Relaxed structures: Co2C

Biaxial strain was applied to Co2C in the (001) plane. Positive strain is tensile. The atoms and the rest of the lattice relaxed, so that the only stress is the imposed one.

Co2C (Pnnm), relaxed in PBE (VASP):
{"group": "Pnnm", "cell": {"a": 4.359, "b": 4.362, "c": 2.873}, "sites": [["C", "2a", 0, 0, 0], ["Co", "4g", 0.149, 0.7579, 0.5]]}

Co2C (Pnnm), +1.2% biaxial strain in the (001) plane, relaxed in PBE (VASP):
{"group": "Pnnm", "cell": {"a": 4.411, "b": 4.415, "c": 2.843}, "sites": [["C", "2a", 0, 0, 0], ["Co", "4g", 0.1514, 0.7596, 0.5]]}

Co2C (Pnnm), +2.4% biaxial strain in the (001) plane, relaxed in PBE (VASP):
{"group": "Pnnm", "cell": {"a": 4.464, "b": 4.467, "c": 2.815}, "sites": [["C", "2a", 0, 0, 0], ["Co", "4g", 0.1542, 0.7619, 0.5]]}

Co2C (Pnnm), +3.6% biaxial strain in the (001) plane, relaxed in PBE (VASP):
{"group": "Pnnm", "cell": {"a": 4.516, "b": 4.519, "c": 2.788}, "sites": [["C", "2a", 0, 0, 0], ["Co", "4g", 0.1579, 0.7649, 0.5]]}

Co2C (Pnnm), +3.6% biaxial strain in the (001) plane, other dimensions held, relaxed in PBE (VASP):
{"group": "Pnnm", "cell": {"a": 4.516, "b": 4.519, "c": 2.873}, "sites": [["C", "2a", 0, 0, 0], ["Co", "4g", 0.1602, 0.7699, 0.5]]}
